Relaxed structures: Cs3KLi2P2

Shear strain was applied to Cs3KLi2P2 between [001] and [010]. The strain is the decrease of the right angle between them, in hundredths of a radian. Indices refer to the conventional cell of the ordered crystal (Pm). Only the atoms relaxed in the strained cells.

Cs3KLi2P2 (Pm), relaxed in AM05 (VASP):
{"group": "Pm", "cell": {"a": 6.487, "b": 6.208, "c": 6.951, "beta": 106.89}, "sites": [["Cs", "1a", 0.0045, 0, 0.0022], ["Cs", "1a", 0.6597, 0, 0.331], ["Cs", "1b", 0.926, 0.5, 0.6241], ["K", "1b", 0.2613, 0.5, 0.2935], ["Li", "2c", 0.4602, 0.2496, 0.8085], ["P", "1a", 0.2413, 0, 0.5701], ["P", "1b", 0.6708, 0.5, 0.0529]]}

Cs3KLi2P2 (Pm), relaxed in BEEF-vdW (VASP):
{"group": "Pm", "cell": {"a": 6.522, "b": 6.39, "c": 7.109, "beta": 107.86}, "sites": [["Cs", "1a", 0.0081, 0, 0.0004], ["Cs", "1a", 0.6596, 0, 0.3277], ["Cs", "1b", 0.9253, 0.5, 0.6297], ["K", "1b", 0.2548, 0.5, 0.2949], ["Li", "2c", 0.4621, 0.2501, 0.8071], ["P", "1a", 0.2522, 0, 0.5766], ["P", "1b", 0.6597, 0.5, 0.0474]]}

Cs3KLi2P2 (Pm), relaxed in r2SCAN+D4 (our DFT code):
{"group": "Pm", "cell": {"a": 6.366, "b": 6.204, "c": 7.099, "beta": 107.59}, "sites": [["Cs", "1a", 0.0136, 0, 0.0015], ["Cs", "1a", 0.6643, 0, 0.3265], ["Cs", "1b", 0.9183, 0.5, 0.6258], ["K", "1b", 0.2479, 0.5, 0.2951], ["Li", "2c", 0.462, 0.25, 0.8089], ["P", "1a", 0.2506, 0, 0.5704], ["P", "1b", 0.6653, 0.5, 0.0537]]}

Cs3KLi2P2 (Pm), +1.12% shear strain between [001] and [010], relaxed in r2SCAN (our DFT code):
8
Lattice="-1.9262 -0.0107 -6.098 0.0353 6.2265 0 7.1109 0.0393 -0.0011" pbc="T T T"
Cs 2.693 3.126 -5.605
P -0.886 3.109 -4.056
Cs 1.082 6.231 -4.052
Li 4.875 1.591 -2.82
Li 4.887 4.705 -2.815
P 3.579 0.042 -1.529
K 1.633 3.098 -1.515
Cs 0.023 6.215 -0.078

Cs3KLi2P2 (Pm), +1.12% shear strain between [001] and [010], relaxed in PBEsol (our DFT code):
8
Lattice="-1.8706 -0.0105 -6.1151 0.0343 6.118 0 6.9013 0.0387 0.0003" pbc="T T T"
Cs 2.595 3.072 -5.648
P -0.86 3.053 -4.125
Cs 1.08 6.123 -4.041
Li 4.73 1.561 -2.821
Li 4.742 4.622 -2.816
K 1.558 3.048 -1.572
P 3.471 0.039 -1.465
Cs 0.039 6.109 -0.038

Cs3KLi2P2 (Pm), +1.12% shear strain between [001] and [010], relaxed in AM05 (VASP):
8
Lattice="-1.8846 -0.0106 -6.202 0.0345 6.2087 0 6.9526 0.0392 0.0003" pbc="T T T"
Cs 2.612 3.119 -5.743
P -0.879 3.1 -4.163
Cs 1.059 0.007 -4.091
Li 4.766 1.585 -2.857
Li 4.777 4.692 -2.852
K 1.564 3.087 -1.617
P 3.51 0.042 -1.497
Cs 0.04 6.196 -0.027

Cs3KLi2P2 (Pm), +1.12% shear strain between [001] and [010], relaxed in BEEF-vdW (VASP):
8
Lattice="-1.9609 -0.0109 -6.2212 0.0353 6.3878 0.0002 7.1103 0.0404 0.0394" pbc="T T T"
Cs 2.681 3.214 -5.732
Cs 1.038 0.011 -4.09
P -0.94 3.186 -4.102
Li 4.844 1.629 -2.844
Li 4.858 4.822 -2.84
K 1.613 3.18 -1.575
P 3.607 0.04 -1.546
Cs 0.022 6.377 -0.051

Cs3KLi2P2 (Pm), +2.25% shear strain between [001] and [010], relaxed in r2SCAN (our DFT code):
8
Lattice="-1.9262 -0.0214 -6.098 0.0709 6.2265 0 7.1109 0.079 -0.0011" pbc="T T T"
Cs 2.711 3.139 -5.607
P -0.869 3.104 -4.058
Cs 1.118 6.237 -4.05
Li 4.887 1.626 -2.823
Li 4.911 4.739 -2.812
P 3.582 0.085 -1.528
K 1.648 3.083 -1.514
Cs 0.059 6.202 -0.077

Cs3KLi2P2 (Pm), +2.25% shear strain between [001] and [010], relaxed in PBEsol (our DFT code):
8
Lattice="-1.8706 -0.021 -6.1151 0.0688 6.118 0 6.9013 0.0777 0.0003" pbc="T T T"
Cs 2.611 3.086 -5.65
P -0.844 3.047 -4.126
Cs 1.117 6.128 -4.041
Li 4.741 1.594 -2.823
Li 4.766 4.655 -2.814
K 1.571 3.037 -1.571
P 3.473 0.078 -1.465
Cs 0.075 6.1 -0.037

Cs3KLi2P2 (Pm), +2.25% shear strain between [001] and [010], relaxed in AM05 (VASP):
8
Lattice="-1.8846 -0.0214 -6.202 0.0693 6.2087 0 6.9526 0.0788 0.0003" pbc="T T T"
Cs 2.627 3.135 -5.744
P -0.861 3.095 -4.162
Cs 1.061 0.014 -4.091
Li 4.778 1.619 -2.86
Li 4.801 4.726 -2.85
K 1.576 3.07 -1.618
P 3.514 0.084 -1.496
Cs 0.075 6.183 -0.027

Cs3KLi2P2 (Pm), +2.25% shear strain between [001] and [010], relaxed in BEEF-vdW (VASP):
8
Lattice="-1.9609 -0.022 -6.2212 0.0709 6.3878 0.0004 7.1103 0.0811 0.0394" pbc="T T T"
Cs 2.695 3.233 -5.734
Cs 1.04 0.022 -4.091
P -0.923 3.179 -4.103
Li 4.857 1.66 -2.845
Li 4.885 4.855 -2.835
K 1.625 3.163 -1.577
P 3.609 0.083 -1.545
Cs 0.057 6.364 -0.049

Cs3KLi2P2 (Pm), +3.38% shear strain between [001] and [010], relaxed in r2SCAN (our DFT code):
8
Lattice="-1.9262 -0.0322 -6.098 0.1065 6.2265 0 7.1109 0.1187 -0.0011" pbc="T T T"
Cs 2.726 3.154 -5.611
P -0.851 3.098 -4.06
Cs 1.158 6.243 -4.049
Li 4.899 1.662 -2.826
Li 4.936 4.773 -2.811
P 3.587 0.127 -1.527
K 1.656 3.068 -1.513
Cs 0.096 6.191 -0.073

Cs3KLi2P2 (Pm), +3.38% shear strain between [001] and [010], relaxed in PBEsol (our DFT code):
8
Lattice="-1.8706 -0.0316 -6.1151 0.1034 6.118 0 6.9013 0.1167 0.0003" pbc="T T T"
Cs 2.626 3.1 -5.653
P -0.827 3.041 -4.128
Cs 1.155 6.134 -4.039
Li 4.752 1.627 -2.826
Li 4.791 4.686 -2.813
K 1.58 3.026 -1.57
P 3.478 0.116 -1.463
Cs 0.111 6.091 -0.034

Cs3KLi2P2 (Pm), +3.38% shear strain between [001] and [010], relaxed in AM05 (VASP):
8
Lattice="-1.8846 -0.0321 -6.202 0.1041 6.2087 0 6.9526 0.1184 0.0003" pbc="T T T"
Cs 2.643 3.15 -5.747
P -0.845 3.089 -4.167
Cs 1.065 0.021 -4.089
Li 4.791 1.655 -2.863
Li 4.826 4.76 -2.848
K 1.584 3.054 -1.615
P 3.519 0.126 -1.495
Cs 0.111 6.171 -0.023

Cs3KLi2P2 (Pm), +3.38% shear strain between [001] and [010], relaxed in BEEF-vdW (VASP):
8
Lattice="-1.9609 -0.033 -6.2212 0.1065 6.3878 0.0006 7.1103 0.1218 0.0394" pbc="T T T"
Cs 2.707 3.248 -5.737
Cs 1.043 0.031 -4.093
P -0.907 3.176 -4.105
Li 4.874 1.698 -2.846
Li 4.915 4.892 -2.824
K 1.634 3.141 -1.582
P 3.613 0.13 -1.545
Cs 0.091 6.345 -0.046

Cs3KLi2P2 (Pm), +3.38% shear strain between [001] and [010], relaxed in r2SCAN+D4 (our DFT code):
8
Lattice="-1.9237 -0.0321 -6.0685 0.1063 6.2032 0 7.099 0.1183 -0.0003" pbc="T T T"
Cs 2.724 3.14 -5.578
P -0.846 3.086 -4.042
Cs 1.152 6.218 -4.029
Li 4.89 1.655 -2.812
Li 4.927 4.754 -2.797
P 3.576 0.125 -1.519
K 1.656 3.062 -1.502
Cs 0.093 6.17 -0.079
